Relaxed structures: In2Ga2Al3As7

In In2Ga2Al3As7, every In atom was replaced by B, Y or Sb. Each began in the structure of In2Ga2Al3As7, and the atoms and the lattice relaxed within its symmetry.

In2Ga2Al3As7 (R3m), relaxed in r2SCAN+D3(BJ) (our DFT code):
{"group": "R3m", "cell": {"a": 4.078, "c": 70.098}, "sites": [["Al", "3a", 0, 0, 0.1422], ["Al", "3a", 0, 0, 0.5731], ["Al", "3a", 0, 0, 0.9985], ["As", "3a", 0, 0, 0.1072], ["As", "3a", 0, 0, 0.2507], ["As", "3a", 0, 0, 0.3947], ["As", "3a", 0, 0, 0.5384], ["As", "3a", 0, 0, 0.6761], ["As", "3a", 0, 0, 0.8197], ["As", "3a", 0, 0, 0.9636], ["Ga", "3a", 0, 0, 0.2857], ["Ga", "3a", 0, 0, 0.4293], ["In", "3a", 0, 0, 0.7136], ["In", "3a", 0, 0, 0.8572]]}

In2Ga2Al3As7 (R3m), relaxed in r2SCANh (our DFT code):
{"group": "R3m", "cell": {"a": 4.088, "c": 70.273}, "sites": [["Al", "3a", 0, 0, 0.0014], ["Al", "3a", 0, 0, 0.4269], ["Al", "3a", 0, 0, 0.8578], ["As", "3a", 0, 0, 0.0364], ["As", "3a", 0, 0, 0.1802], ["As", "3a", 0, 0, 0.3238], ["As", "3a", 0, 0, 0.4617], ["As", "3a", 0, 0, 0.6054], ["As", "3a", 0, 0, 0.7493], ["As", "3a", 0, 0, 0.8928], ["Ga", "3a", 0, 0, 0.5707], ["Ga", "3a", 0, 0, 0.7144], ["In", "3a", 0, 0, 0.1428], ["In", "3a", 0, 0, 0.2863]]}

In2Ga2Al3As7 (R3m), relaxed in LDA (CP2K):
{"group": "R3m", "cell": {"a": 4.063, "c": 69.762}, "sites": [["Al", "3a", 0, 0, 0.0014], ["Al", "3a", 0, 0, 0.4269], ["Al", "3a", 0, 0, 0.8578], ["As", "3a", 0, 0, 0.0364], ["As", "3a", 0, 0, 0.1803], ["As", "3a", 0, 0, 0.3239], ["As", "3a", 0, 0, 0.4617], ["As", "3a", 0, 0, 0.6054], ["As", "3a", 0, 0, 0.7493], ["As", "3a", 0, 0, 0.8928], ["Ga", "3a", 0, 0, 0.5707], ["Ga", "3a", 0, 0, 0.7143], ["In", "3a", 0, 0, 0.1428], ["In", "3a", 0, 0, 0.2864]]}

B2Ga2Al3As7 (R3m), relaxed in PBEsol (our DFT code):
{"group": "R3m", "cell": {"a": 3.827, "c": 66.685}, "sites": [["Al", "3a", 0, 0, 0.4312], ["Al", "3a", 0, 0, 0.856], ["Al", "3a", 0, 0, 0.9974], ["As", "3a", 0, 0, 0.034], ["As", "3a", 0, 0, 0.1755], ["As", "3a", 0, 0, 0.3168], ["As", "3a", 0, 0, 0.4682], ["As", "3a", 0, 0, 0.6097], ["As", "3a", 0, 0, 0.7508], ["As", "3a", 0, 0, 0.8926], ["B", "3a", 0, 0, 0.1444], ["B", "3a", 0, 0, 0.2858], ["Ga", "3a", 0, 0, 0.573], ["Ga", "3a", 0, 0, 0.7144]]}

B2Ga2Al3As7 (R3m), relaxed in r2SCAN+D3(BJ) (our DFT code):
{"group": "R3m", "cell": {"a": 3.823, "c": 66.403}, "sites": [["Al", "3a", 0, 0, 0.4311], ["Al", "3a", 0, 0, 0.856], ["Al", "3a", 0, 0, 0.9975], ["As", "3a", 0, 0, 0.0341], ["As", "3a", 0, 0, 0.1756], ["As", "3a", 0, 0, 0.3171], ["As", "3a", 0, 0, 0.468], ["As", "3a", 0, 0, 0.6095], ["As", "3a", 0, 0, 0.7508], ["As", "3a", 0, 0, 0.8926], ["B", "3a", 0, 0, 0.1444], ["B", "3a", 0, 0, 0.2859], ["Ga", "3a", 0, 0, 0.5729], ["Ga", "3a", 0, 0, 0.7144]]}

Y2Ga2Al3As7 (R3m), unstable to distortion according to a learned potential, relaxed in PBEsol (our DFT code):
{"group": "R3m", "cell": {"a": 4.09, "c": 73.441}, "sites": [["Al", "3a", 0, 0, 0.0037], ["Al", "3a", 0, 0, 0.4252], ["Al", "3a", 0, 0, 0.8591], ["As", "3a", 0, 0, 0.0373], ["As", "3a", 0, 0, 0.1815], ["As", "3a", 0, 0, 0.3261], ["As", "3a", 0, 0, 0.4586], ["As", "3a", 0, 0, 0.6032], ["As", "3a", 0, 0, 0.7481], ["As", "3a", 0, 0, 0.8927], ["Ga", "3a", 0, 0, 0.5698], ["Ga", "3a", 0, 0, 0.7145], ["Y", "3a", 0, 0, 0.1428], ["Y", "3a", 0, 0, 0.2874]]}

Y2Ga2Al3As7 (R3m), unstable to distortion according to a learned potential, relaxed in r2SCAN+D3(BJ) (our DFT code):
{"group": "R3m", "cell": {"a": 4.089, "c": 73.272}, "sites": [["Al", "3a", 0, 0, 0.1409], ["Al", "3a", 0, 0, 0.5749], ["Al", "3a", 0, 0, 0.9962], ["As", "3a", 0, 0, 0.1074], ["As", "3a", 0, 0, 0.2519], ["As", "3a", 0, 0, 0.3969], ["As", "3a", 0, 0, 0.5416], ["As", "3a", 0, 0, 0.6737], ["As", "3a", 0, 0, 0.8184], ["As", "3a", 0, 0, 0.9627], ["Ga", "3a", 0, 0, 0.2855], ["Ga", "3a", 0, 0, 0.4302], ["Y", "3a", 0, 0, 0.7126], ["Y", "3a", 0, 0, 0.8572]]}

Y2Ga2Al3As7 (R3m), unstable to distortion according to a learned potential, relaxed in r2SCANh (our DFT code):
{"group": "R3m", "cell": {"a": 4.105, "c": 73.451}, "sites": [["Al", "3a", 0, 0, 0.1409], ["Al", "3a", 0, 0, 0.5749], ["Al", "3a", 0, 0, 0.9962], ["As", "3a", 0, 0, 0.1073], ["As", "3a", 0, 0, 0.2519], ["As", "3a", 0, 0, 0.3969], ["As", "3a", 0, 0, 0.5415], ["As", "3a", 0, 0, 0.6737], ["As", "3a", 0, 0, 0.8184], ["As", "3a", 0, 0, 0.9627], ["Ga", "3a", 0, 0, 0.2855], ["Ga", "3a", 0, 0, 0.4302], ["Y", "3a", 0, 0, 0.7127], ["Y", "3a", 0, 0, 0.8573]]}

Sb2Ga2Al3As7 (R3m), unstable to distortion according to a learned potential, relaxed in PBEsol (our DFT code):
{"group": "R3m", "cell": {"a": 4.012, "c": 76.568}, "sites": [["Al", "3a", 0, 0, 0.1401], ["Al", "3a", 0, 0, 0.5762], ["Al", "3a", 0, 0, 0.995], ["As", "3a", 0, 0, 0.1072], ["As", "3a", 0, 0, 0.2528], ["As", "3a", 0, 0, 0.3976], ["As", "3a", 0, 0, 0.5434], ["As", "3a", 0, 0, 0.6717], ["As", "3a", 0, 0, 0.8168], ["As", "3a", 0, 0, 0.9624], ["Ga", "3a", 0, 0, 0.2855], ["Ga", "3a", 0, 0, 0.4307], ["Sb", "3a", 0, 0, 0.7122], ["Sb", "3a", 0, 0, 0.8582]]}

Sb2Ga2Al3As7 (R3m), unstable to distortion according to a learned potential, relaxed in r2SCAN+D3(BJ) (our DFT code):
{"group": "R3m", "cell": {"a": 3.999, "c": 76.808}, "sites": [["Al", "3a", 0, 0, 0.14], ["Al", "3a", 0, 0, 0.5764], ["Al", "3a", 0, 0, 0.9947], ["As", "3a", 0, 0, 0.1071], ["As", "3a", 0, 0, 0.2528], ["As", "3a", 0, 0, 0.3979], ["As", "3a", 0, 0, 0.5439], ["As", "3a", 0, 0, 0.6712], ["As", "3a", 0, 0, 0.8163], ["As", "3a", 0, 0, 0.9622], ["Ga", "3a", 0, 0, 0.2854], ["Ga", "3a", 0, 0, 0.4308], ["Sb", "3a", 0, 0, 0.7125], ["Sb", "3a", 0, 0, 0.8586]]}

Sb2Ga2Al3As7 (R3m), unstable to distortion according to a learned potential, relaxed in LDA (CP2K):
{"group": "R3m", "cell": {"a": 3.982, "c": 76.07}, "sites": [["Al", "3a", 0, 0, 0.1402], ["Al", "3a", 0, 0, 0.5762], ["Al", "3a", 0, 0, 0.995], ["As", "3a", 0, 0, 0.1073], ["As", "3a", 0, 0, 0.2528], ["As", "3a", 0, 0, 0.3976], ["As", "3a", 0, 0, 0.5436], ["As", "3a", 0, 0, 0.6717], ["As", "3a", 0, 0, 0.8167], ["As", "3a", 0, 0, 0.9625], ["Ga", "3a", 0, 0, 0.2855], ["Ga", "3a", 0, 0, 0.4307], ["Sb", "3a", 0, 0, 0.7121], ["Sb", "3a", 0, 0, 0.8581]]}

Y2Ga2Al3As7 (R3m), held on the lattice of In2Ga2Al3As7, relaxed in r2SCAN (our DFT code):
{"group": "R3m", "cell": {"a": 4.098, "c": 70.404}, "sites": [["Al", "3a", 0, 0, 0.0033], ["Al", "3a", 0, 0, 0.4248], ["Al", "3a", 0, 0, 0.8587], ["As", "3a", 0, 0, 0.0374], ["As", "3a", 0, 0, 0.182], ["As", "3a", 0, 0, 0.3267], ["As", "3a", 0, 0, 0.4588], ["As", "3a", 0, 0, 0.6034], ["As", "3a", 0, 0, 0.7484], ["As", "3a", 0, 0, 0.8928], ["Ga", "3a", 0, 0, 0.5694], ["Ga", "3a", 0, 0, 0.7141], ["Y", "3a", 0, 0, 0.1427], ["Y", "3a", 0, 0, 0.2874]]}

Y2Ga2Al3As7 (R3m), held on the lattice of In2Ga2Al3As7, relaxed in PBEsol (our DFT code):
{"group": "R3m", "cell": {"a": 4.092, "c": 70.232}, "sites": [["Al", "3a", 0, 0, 0.1414], ["Al", "3a", 0, 0, 0.5752], ["Al", "3a", 0, 0, 0.9968], ["As", "3a", 0, 0, 0.1071], ["As", "3a", 0, 0, 0.2516], ["As", "3a", 0, 0, 0.3965], ["As", "3a", 0, 0, 0.5411], ["As", "3a", 0, 0, 0.6734], ["As", "3a", 0, 0, 0.818], ["As", "3a", 0, 0, 0.9626], ["Ga", "3a", 0, 0, 0.2859], ["Ga", "3a", 0, 0, 0.4306], ["Y", "3a", 0, 0, 0.7126], ["Y", "3a", 0, 0, 0.8572]]}

Y2Ga2Al3As7 (R3m), held on the lattice of In2Ga2Al3As7, relaxed in r2SCAN+D3(BJ) (our DFT code):
{"group": "R3m", "cell": {"a": 4.078, "c": 70.082}, "sites": [["Al", "3a", 0, 0, 0.0033], ["Al", "3a", 0, 0, 0.4247], ["Al", "3a", 0, 0, 0.8587], ["As", "3a", 0, 0, 0.0375], ["As", "3a", 0, 0, 0.1821], ["As", "3a", 0, 0, 0.3268], ["As", "3a", 0, 0, 0.4587], ["As", "3a", 0, 0, 0.6034], ["As", "3a", 0, 0, 0.7484], ["As", "3a", 0, 0, 0.8928], ["Ga", "3a", 0, 0, 0.5694], ["Ga", "3a", 0, 0, 0.7141], ["Y", "3a", 0, 0, 0.1428], ["Y", "3a", 0, 0, 0.2874]]}
